Relaxed structures from a DFT study of interstitial Zn in Si (Fd-3m); neutral

They can include metastable forms, forms that only their symmetry keeps from distorting, and reference structures, such as a clean host or a free molecule. Many lattices were held, and may come from another functional.

A supercell with the defect (64 Si and 1 Zn atoms), relaxed in r2SCAN:
65
Lattice="0 0 10.8796 0 -10.8796 0 10.8796 0 0" pbc="T T T"
Si 0.731 -10.252 0.735
Si 6.107 -10.204 0.687
Si 3.411 -7.475 0.687
Si 8.786 -7.427 0.735
Si 0.684 -4.748 0.687
Si 6.105 -4.746 0.679
Si 3.413 -2.053 0.679
Si 8.834 -2.052 0.687
Si 4.759 -8.84 2.045
Si 2.039 -6.12 2.042
Si 4.759 -3.4 2.044
Si 10.199 -3.4 2.045
Si 7.479 -0.68 2.042
Si 10.199 -8.84 2.075
Si 7.429 -6.07 2.093
Si 2.089 -0.73 2.092
Si 3.413 -10.196 3.416
Si 8.834 -10.204 3.415
Si 0.684 -7.475 3.415
Si 6.105 -7.484 3.416
Si 3.399 -4.76 3.402
Si 8.843 -4.746 3.416
Si 0.675 -2.054 3.416
Si 6.119 -2.04 3.402
Si 2.042 -8.84 4.763
Si 7.476 -8.84 4.762
Si 4.759 -6.118 4.763
Si 10.199 -6.117 4.763
Si 2.041 -3.4 4.763
Si 7.477 -3.4 4.762
Si 4.759 -0.682 4.762
Si 10.199 -0.683 4.762
Si 0.684 -10.204 6.11
Si 6.105 -10.196 6.109
Si 3.412 -7.483 6.109
Si 8.834 -7.475 6.11
Si 6.119 -4.76 6.122
Si 0.675 -4.746 6.109
Si 8.843 -2.053 6.109
Si 3.399 -2.04 6.122
Si 2.088 -6.07 7.433
Si 7.429 -0.729 7.433
Si 4.759 -8.84 7.479
Si 10.199 -8.84 7.451
Si 7.479 -6.12 7.483
Si 4.759 -3.4 7.481
Si 10.199 -3.4 7.479
Si 2.039 -0.68 7.483
Si 8.787 -10.251 8.79
Si 3.411 -10.204 8.838
Si 6.107 -7.475 8.837
Si 0.731 -7.428 8.791
Si 3.413 -4.746 8.846
Si 8.834 -4.748 8.837
Si 0.684 -2.052 8.837
Si 6.105 -2.054 8.846
Si 2.071 -8.84 10.202
Si 7.447 -8.84 10.202
Zn 10.198 -8.84 10.205
Si 4.759 -6.117 10.202
Si 10.199 -6.088 10.202
Si 2.042 -3.4 10.202
Si 7.476 -3.4 10.202
Si 4.759 -0.683 10.202
Si 10.199 -0.712 10.202

A supercell with the defect (216 Si and 1 Zn atoms), relaxed in r2SCAN:
217
Lattice="0 0 16.3194 0 -16.3194 0 16.3194 0 0" pbc="T T T"
Si 0.735 -15.694 0.734
Si 6.121 -15.64 0.68
Si 11.546 -15.645 0.686
Si 3.414 -12.914 0.686
Si 8.839 -12.919 0.68
Si 14.225 -12.865 0.734
Si 0.686 -10.186 0.686
Si 6.121 -10.197 0.68
Si 11.541 -10.181 0.678
Si 3.403 -7.479 0.68
Si 8.836 -7.476 0.68
Si 14.279 -7.479 0.68
Si 0.681 -4.761 0.68
Si 6.124 -4.764 0.68
Si 11.557 -4.761 0.68
Si 3.419 -2.059 0.678
Si 14.274 -2.054 0.686
Si 8.839 -2.043 0.68
Si 4.764 -14.281 2.044
Si 10.195 -14.277 2.044
Si 2.04 -11.559 2.04
Si 7.478 -11.559 2.041
Si 4.759 -8.84 2.04
Si 10.19 -8.83 2.043
Si 15.637 -8.835 2.044
Si 2.04 -6.121 2.041
Si 7.479 -6.12 2.041
Si 12.919 -6.118 2.041
Si 4.769 -3.409 2.043
Si 10.199 -3.4 2.04
Si 15.641 -3.404 2.044
Si 7.481 -0.68 2.041
Si 12.919 -0.68 2.04
Si 15.639 -14.279 2.074
Si 12.863 -11.503 2.097
Si 2.096 -0.736 2.097
Si 3.419 -15.638 3.419
Si 8.839 -15.64 3.402
Si 14.274 -15.645 3.414
Si 0.686 -12.914 3.414
Si 6.121 -12.92 3.402
Si 11.541 -12.921 3.419
Si 3.4 -10.2 3.4
Si 8.838 -10.199 3.401
Si 14.281 -10.181 3.419
Si 0.68 -7.479 3.402
Si 6.12 -7.48 3.4
Si 11.559 -7.478 3.401
Si 3.401 -4.762 3.401
Si 8.84 -4.76 3.4
Si 14.28 -4.761 3.402
Si 0.679 -2.059 3.419
Si 6.122 -2.041 3.401
Si 11.56 -2.04 3.4
Si 2.043 -14.281 4.765
Si 7.479 -14.279 4.763
Si 12.916 -14.277 4.765
Si 4.759 -11.56 4.76
Si 10.19 -11.557 4.77
Si 15.637 -11.556 4.765
Si 2.039 -8.84 4.76
Si 7.478 -8.839 4.761
Si 12.917 -8.83 4.77
Si 4.76 -6.121 4.761
Si 10.199 -6.118 4.761
Si 15.639 -6.12 4.763
Si 2.042 -3.409 4.77
Si 7.481 -3.4 4.761
Si 12.92 -3.4 4.76
Si 4.769 -0.682 4.77
Si 10.199 -0.679 4.76
Si 15.641 -0.683 4.765
Si 0.681 -15.64 6.121
Si 6.124 -15.64 6.124
Si 11.557 -15.64 6.121
Si 3.403 -12.92 6.121
Si 8.836 -12.919 6.124
Si 14.279 -12.919 6.121
Si 0.68 -10.197 6.121
Si 6.12 -10.2 6.119
Si 11.559 -10.199 6.122
Si 3.4 -7.48 6.119
Si 8.84 -7.48 6.12
Si 14.279 -7.476 6.124
Si 0.681 -4.764 6.124
Si 6.12 -4.76 6.12
Si 11.56 -4.76 6.119
Si 3.401 -2.041 6.122
Si 8.84 -2.04 6.119
Si 14.28 -2.043 6.121
Si 4.762 -14.279 7.48
Si 10.197 -14.279 7.48
Si 15.639 -14.279 7.48
Si 2.04 -11.559 7.479
Si 7.479 -11.558 7.48
Si 12.919 -11.559 7.481
Si 4.76 -8.839 7.479
Si 10.199 -8.839 7.481
Si 15.639 -8.837 7.48
Si 2.041 -6.12 7.48
Si 7.479 -6.12 7.48
Si 12.918 -6.12 7.48
Si 4.76 -3.4 7.481
Si 10.199 -3.4 7.479
Si 15.639 -3.402 7.48
Si 2.04 -0.68 7.481
Si 7.479 -0.681 7.48
Si 12.919 -0.68 7.479
Si 3.403 -15.64 8.838
Si 8.836 -15.64 8.835
Si 14.279 -15.64 8.838
Si 0.681 -12.919 8.838
Si 6.124 -12.919 8.835
Si 11.557 -12.92 8.838
Si 3.401 -10.199 8.837
Si 8.84 -10.2 8.84
Si 14.28 -10.197 8.838
Si 0.681 -7.476 8.835
Si 6.12 -7.48 8.839
Si 11.56 -7.48 8.84
Si 3.4 -4.76 8.84
Si 8.84 -4.76 8.839
Si 14.279 -4.764 8.835
Si 0.68 -2.043 8.838
Si 6.12 -2.04 8.84
Si 11.559 -2.041 8.837
Si 2.043 -14.277 10.195
Si 7.479 -14.279 10.197
Si 12.916 -14.281 10.195
Si 4.769 -11.557 10.19
Si 10.199 -11.56 10.2
Si 15.641 -11.556 10.195
Si 2.042 -8.83 10.19
Si 7.481 -8.839 10.199
Si 12.92 -8.84 10.2
Si 4.76 -6.118 10.199
Si 10.199 -6.121 10.199
Si 15.639 -6.12 10.197
Si 2.039 -3.4 10.2
Si 7.478 -3.4 10.199
Si 12.917 -3.409 10.19
Si 4.759 -0.679 10.2
Si 10.19 -0.682 10.19
Si 15.637 -0.683 10.195
Si 0.686 -15.645 11.545
Si 11.541 -15.638 11.54
Si 3.419 -12.921 11.54
Si 14.274 -12.914 11.545
Si 0.679 -10.181 11.54
Si 14.281 -2.059 11.54
Si 6.121 -15.64 11.557
Si 8.839 -12.92 11.557
Si 6.122 -10.199 11.558
Si 11.56 -10.2 11.559
Si 3.401 -7.478 11.558
Si 8.84 -7.48 11.559
Si 14.28 -7.479 11.557
Si 0.68 -4.761 11.557
Si 6.12 -4.76 11.559
Si 11.559 -4.762 11.558
Si 3.4 -2.04 11.559
Si 8.838 -2.041 11.558
Si 4.764 -14.277 12.916
Si 10.195 -14.281 12.916
Si 15.639 -14.279 12.886
Si 7.481 -11.559 12.919
Si 12.919 -11.559 12.92
Si 2.096 -11.503 12.863
Si 4.769 -8.83 12.917
Si 10.199 -8.84 12.92
Si 15.641 -8.835 12.916
Si 2.04 -6.118 12.919
Si 7.479 -6.12 12.919
Si 12.919 -6.121 12.919
Si 4.759 -3.4 12.92
Si 10.19 -3.409 12.917
Si 15.637 -3.404 12.916
Si 2.04 -0.68 12.92
Si 7.478 -0.68 12.919
Si 12.863 -0.736 12.863
Si 14.225 -15.694 14.224
Si 0.735 -12.865 14.224
Si 3.414 -15.645 14.273
Si 8.839 -15.64 14.279
Si 6.121 -12.919 14.279
Si 11.546 -12.914 14.273
Si 3.419 -10.181 14.281
Si 8.839 -10.197 14.279
Si 14.274 -10.186 14.273
Si 0.681 -7.479 14.279
Si 6.124 -7.476 14.279
Si 11.557 -7.479 14.279
Si 3.403 -4.761 14.279
Si 8.836 -4.764 14.279
Si 14.279 -4.761 14.279
Si 0.686 -2.054 14.273
Si 11.541 -2.059 14.281
Si 6.121 -2.043 14.279
Si 2.073 -14.279 15.64
Si 7.479 -14.279 15.64
Si 12.886 -14.279 15.64
Zn 15.639 -14.279 15.639
Si 4.764 -11.556 15.638
Si 10.195 -11.556 15.642
Si 15.639 -11.526 15.64
Si 2.043 -8.835 15.638
Si 7.479 -8.837 15.64
Si 12.916 -8.835 15.642
Si 4.762 -6.12 15.64
Si 10.197 -6.12 15.64
Si 15.639 -6.12 15.64
Si 2.043 -3.404 15.642
Si 7.479 -3.402 15.64
Si 12.916 -3.404 15.638
Si 4.764 -0.683 15.642
Si 10.195 -0.683 15.638
Si 15.639 -0.713 15.64

A supercell with the defect (64 Si and 1 Zn atoms), relaxed in HSE06 with r2SCAN's correction to the forces for the k-mesh:
65
Lattice="0 0 10.8634 0 -10.8634 0 10.8634 0 0" pbc="T T T"
Si 0.738 -10.244 0.737
Si 6.099 -10.191 0.683
Si 3.408 -7.466 0.683
Si 8.769 -7.411 0.737
Si 0.685 -4.742 0.683
Si 6.097 -4.739 0.674
Si 3.409 -2.052 0.675
Si 8.823 -2.051 0.682
Si 4.752 -8.826 2.041
Si 2.035 -6.111 2.038
Si 4.751 -3.394 2.04
Si 10.183 -3.394 2.041
Si 7.468 -0.678 2.037
Si 10.183 -8.826 2.072
Si 7.413 -6.055 2.093
Si 2.089 -0.732 2.095
Si 3.411 -10.18 3.41
Si 8.822 -10.191 3.407
Si 0.685 -7.465 3.407
Si 6.097 -7.475 3.409
Si 3.395 -4.754 3.394
Si 8.832 -4.739 3.409
Si 0.674 -2.053 3.41
Si 6.112 -2.038 3.394
Si 2.038 -8.825 4.755
Si 7.464 -8.826 4.754
Si 4.751 -6.108 4.754
Si 10.183 -6.107 4.754
Si 2.038 -3.394 4.754
Si 7.466 -3.394 4.754
Si 4.752 -0.681 4.754
Si 10.183 -0.681 4.755
Si 0.684 -10.19 6.098
Si 6.096 -10.181 6.095
Si 3.409 -7.473 6.096
Si 8.823 -7.466 6.098
Si 6.112 -4.755 6.11
Si 0.675 -4.738 6.095
Si 8.831 -2.052 6.096
Si 3.395 -2.038 6.11
Si 10.184 -8.826 7.438
Si 2.089 -6.054 7.417
Si 7.411 -0.732 7.416
Si 4.751 -8.825 7.467
Si 7.468 -6.111 7.47
Si 4.752 -3.394 7.467
Si 10.183 -3.393 7.467
Si 2.035 -0.678 7.47
Si 3.407 -10.19 8.821
Si 8.769 -10.244 8.767
Si 6.099 -7.465 8.82
Si 0.738 -7.412 8.768
Si 3.411 -4.738 8.831
Si 8.822 -4.742 8.821
Si 0.684 -2.05 8.821
Si 6.096 -2.053 8.831
Si 2.067 -8.826 10.185
Si 7.434 -8.826 10.186
Zn 10.183 -8.826 10.186
Si 4.752 -6.107 10.186
Si 10.183 -6.076 10.186
Si 2.038 -3.393 10.186
Si 7.464 -3.394 10.185
Si 4.751 -0.681 10.186
Si 10.184 -0.71 10.185

A supercell with the defect (64 Si and 1 Zn atoms), relaxed in PBEsol with r2SCAN's correction to the forces for the k-mesh:
65
Lattice="0 0 10.8716 0 -10.8716 0 10.8716 0 0" pbc="T T T"
Si 0.737 -10.25 0.737
Si 6.105 -10.197 0.683
Si 3.408 -7.471 0.683
Si 8.775 -7.416 0.738
Si 0.684 -4.746 0.683
Si 6.1 -4.741 0.673
Si 3.414 -2.055 0.671
Si 8.83 -2.049 0.683
Si 4.755 -8.832 2.041
Si 2.036 -6.115 2.039
Si 4.755 -3.396 2.043
Si 10.191 -3.396 2.041
Si 7.473 -0.678 2.039
Si 10.191 -8.832 2.068
Si 7.415 -6.057 2.098
Si 2.092 -0.734 2.093
Si 3.413 -10.187 3.412
Si 8.829 -10.197 3.408
Si 0.684 -7.471 3.408
Si 6.1 -7.481 3.413
Si 3.398 -4.758 3.396
Si 8.84 -4.741 3.413
Si 0.674 -2.055 3.412
Si 6.116 -2.039 3.396
Si 2.038 -8.833 4.757
Si 7.471 -8.832 4.758
Si 4.755 -6.111 4.758
Si 10.191 -6.113 4.758
Si 2.04 -3.397 4.757
Si 7.47 -3.396 4.758
Si 4.755 -0.681 4.757
Si 10.191 -0.679 4.757
Si 0.684 -10.198 6.104
Si 6.101 -10.188 6.099
Si 3.414 -7.483 6.099
Si 8.83 -7.471 6.105
Si 6.116 -4.758 6.115
Si 0.674 -4.743 6.1
Si 8.841 -2.055 6.099
Si 3.398 -2.04 6.114
Si 10.191 -8.833 7.448
Si 2.092 -6.061 7.421
Si 7.419 -0.734 7.42
Si 4.756 -8.833 7.475
Si 7.473 -6.115 7.477
Si 4.755 -3.397 7.473
Si 10.191 -3.397 7.475
Si 2.037 -0.679 7.476
Si 8.775 -10.251 8.775
Si 3.409 -10.197 8.828
Si 6.105 -7.471 8.829
Si 0.737 -7.418 8.776
Si 3.413 -4.742 8.838
Si 8.829 -4.747 8.829
Si 0.684 -2.051 8.828
Si 6.101 -2.055 8.838
Si 2.064 -8.833 10.193
Si 7.445 -8.832 10.194
Zn 10.189 -8.833 10.194
Si 4.755 -6.113 10.193
Si 10.19 -6.087 10.194
Si 2.038 -3.397 10.193
Si 7.471 -3.397 10.193
Si 4.756 -0.679 10.193
Si 10.191 -0.706 10.193
